Relaxed structures: GeSi3O8

In GeSi3O8, every Ge atom was replaced by C, Sn or Hf. Each began in the structure of GeSi3O8, and the atoms and the lattice relaxed within its symmetry.

CSi3O8 (Cmmm), unstable to distortion according to a learned potential, relaxed in PBE (VASP):
{"group": "Cmmm", "cell": {"a": 5.973, "b": 6.029, "c": 5.176}, "sites": [["C", "2b", 0, 0.5, 0], ["O", "4i", 0, 0.193, 0], ["O", "4j", 0, 0.1894, 0.5], ["O", "8o", 0.1823, 0.5, 0.2346], ["Si", "2c", 0, 0.5, 0.5], ["Si", "4k", 0, 0, 0.2433]]}

SnSi3O8 (Cmmm), held on the lattice of GeSi3O8, relaxed in PBE (VASP):
{"group": "Cmmm", "cell": {"a": 6.046, "b": 6.098, "c": 5.5}, "sites": [["O", "4i", 0, 0.1752, 0], ["O", "4j", 0, 0.1967, 0.5], ["O", "8o", 0.2065, 0.5, 0.2776], ["Si", "2c", 0, 0.5, 0.5], ["Si", "4k", 0, 0, 0.2602], ["Sn", "2b", 0, 0.5, 0]]}
